Magnetic moments of Gd3Pt4Ge6 (P21/m)

The starting structure is that of Y3Pt4Ge6 (P21/m), with Y replaced by Gd.

VASP relaxed the atoms and the lattice in PBE+U, with PBE PAW potentials (Ge_d, Gd, Pt), a 520 eV cutoff, Gaussian smearing of 0.1 eV, U = 6 eV on Gd f and 3×6×2 k-points along the computed cell's own vectors. The spins are collinear and spin–orbit coupling is left out, so no moment has an orbital part. An atom's moment is the part within a sphere round it, so the atoms' moments needn't add up to the cell's. In a test, a search of spin orders like the one below ended with antiparallel spins for three in four known antiferromagnets, and with parallel ones for seven in eight ferromagnets.

Computing times, on virtual CPUs of a shared server
Method | k-points | Work | Runs | Total CPU time
PBE+U (VASP) | 3×6×2 | 1 cell of 26 atoms, relaxed | 6 | 50 h
A total includes any relaxation, mostly from another method's geometry, and further runs for band edges, spin states, other properties or references, whose cells and meshes can differ.

The PBE+U formation energy is against the pure elements, each relaxed by the same method, and has no fitted corrections. In a test on known compounds, such values lay typically 0.05 eV per atom from measured enthalpies, and over 0.18 in one case of ten. It doesn't show whether the crystal is stable against other compounds.

The crystal is monoclinic (P21/m). Its 26-atom cell in POSCAR format:
Gd3Pt4Ge6
1.0
8.8355 0 0.0072
0 4.4019 0
-2.2028 0 13.1503
Ge Gd Pt
12 6 8
Direct
0.415 0.25 0.5687
0.8731 0.25 0.0058
0.119 0.25 0.569
0.3028 0.75 0.715
0.6972 0.25 0.285
0.1952 0.25 0.2769
0.1269 0.75 0.9942
0.8048 0.75 0.7231
0.6223 0.75 0.0041
0.881 0.75 0.431
0.3777 0.25 0.9959
0.585 0.75 0.4313
0.2346 0.75 0.4395
0.4117 0.75 0.1879
0.7654 0.25 0.5605
0.5883 0.25 0.8121
0.0656 0.25 0.814
0.9344 0.75 0.186
0.6456 0.25 0.1004
0.0292 0.75 0.6254
0.1515 0.25 0.0891
0.9708 0.25 0.3746
0.3544 0.75 0.8996
0.8485 0.75 0.9109
0.4679 0.25 0.3754
0.5321 0.75 0.6246

Spin moments in μB, in the same order of atoms:
PBE+U: 0.00 0.00 0.00 −0.01 0.01 0.01 0.00 −0.01 0.00 0.00 0.00 0.00 6.91 −6.92 −6.91 6.92 6.92 −6.92 0.02 −0.01 0.02 0.01 −0.02 −0.02 0.01 −0.01

Net spin moment of the 26-atom cell: PBE+U gives 0.00 μB
Formation energy: PBE+U gives −0.867 eV/atom
Volume: PBE+U gives 19.67 Å³ per atom

In PBE+U the state given has antiparallel spins that cancel, and no gap or one of under 0.1 eV. Its spins started with sizes of 7 μB on Gd. The crystal was first relaxed from a start with parallel spins, and two other patterns of signs were then tried at that geometry. The lower lay 4 meV per atom of Gd below the first state, so it was relaxed in its turn and is the one given. The first had parallel spins, with a net moment of 42.66 μB for this cell. So small a difference leaves the true order open. The relaxation kept the symmetry of the atoms and their starting spins. Any distortions of under 0.02 Å were then averaged out.